Relaxed structures: Cr2GaN

In Cr2GaN, the spins of the Cr atoms were started parallel, alternating in sign from one plane of Cr to the next, or absent. The atoms, the lattice and the sizes of the moments relaxed in each state.

Cr2GaN (R3m), spins ferromagnetic, relaxed in PBEsol (VASP):
{"group": "R3m", "cell": {"a": 2.827, "c": 18.607}, "sites": [["Cr", "3a", 0, 0, 0.0013], ["Cr", "3a", 0, 0, 0.2246], ["Ga", "3a", 0, 0, 0.4456], ["N", "3a", 0, 0, 0.6133]]}

Cr2GaN (R3m), spins ferromagnetic, relaxed in SOGGA (VASP):
{"group": "R3m", "cell": {"a": 2.814, "c": 18.614}, "sites": [["Cr", "3a", 0, 0, 0.7756], ["Cr", "3a", 0, 0, 0.9986], ["Ga", "3a", 0, 0, 0.5544], ["N", "3a", 0, 0, 0.3868]]}

Cr2GaN (R3m), spins ferromagnetic, relaxed in r2SCAN (VASP) (doubtful):
{"group": "R3m", "cell": {"a": 2.899, "c": 19.248}, "sites": [["Cr", "3a", 0, 0, 0.7796], ["Cr", "3a", 0, 0, 0.9956], ["Ga", "3a", 0, 0, 0.5536], ["N", "3a", 0, 0, 0.3865]]}

Cr2GaN (started in R3m), spins alternating (11-20) planes, relaxed in PBEsol (VASP):
{"group": "Cm", "cell": {"a": 4.91, "b": 2.848, "c": 6.417, "beta": 104.19}, "sites": [["Cr", "2a", 0.0072, 0, 0.0068], ["Cr", "2a", 0.2198, 0, 0.6705], ["Ga", "2a", 0.4432, 0, 0.3371], ["N", "2a", 0.1144, 0.5, 0.8397]]}

Cr2GaN (started in R3m), spins alternating (11-20) planes, relaxed in SOGGA (VASP):
{"group": "Cm", "cell": {"a": 4.885, "b": 2.831, "c": 6.42, "beta": 104.19}, "sites": [["Cr", "2a", 0.0071, 0, 0.0071], ["Cr", "2a", 0.2197, 0, 0.6702], ["Ga", "2a", 0.4437, 0, 0.3373], ["N", "2a", 0.1142, 0.5, 0.8395]]}

Cr2GaN (started in R3m), spins alternating (11-20) planes, relaxed in r2SCAN (VASP):
{"group": "Cm", "cell": {"a": 4.957, "b": 2.876, "c": 6.702, "beta": 103.34}, "sites": [["Cr", "2a", 0.2838, 0.5, 0.3418], ["Cr", "2a", 0.4891, 0.5, 0.9825], ["Ga", "2a", 0.0605, 0.5, 0.6621], ["N", "2a", 0.3818, 0, 0.1595]]}

Cr2GaN (R3m), no spin, relaxed in PBEsol (VASP):
{"group": "R3m", "cell": {"a": 2.827, "c": 18.599}, "sites": [["Cr", "3a", 0, 0, 0.7754], ["Cr", "3a", 0, 0, 0.9988], ["Ga", "3a", 0, 0, 0.5544], ["N", "3a", 0, 0, 0.3867]]}

Cr2GaN (R3m), no spin, relaxed in SOGGA (VASP):
{"group": "R3m", "cell": {"a": 2.813, "c": 18.608}, "sites": [["Cr", "3a", 0, 0, 0.7756], ["Cr", "3a", 0, 0, 0.9986], ["Ga", "3a", 0, 0, 0.5544], ["N", "3a", 0, 0, 0.3868]]}

Cr2GaN (R3m), no spin, relaxed in r2SCAN (VASP):
{"group": "R3m", "cell": {"a": 2.83, "c": 18.836}, "sites": [["Cr", "3a", 0, 0, 0.7764], ["Cr", "3a", 0, 0, 0.9978], ["Ga", "3a", 0, 0, 0.5545], ["N", "3a", 0, 0, 0.3866]]}
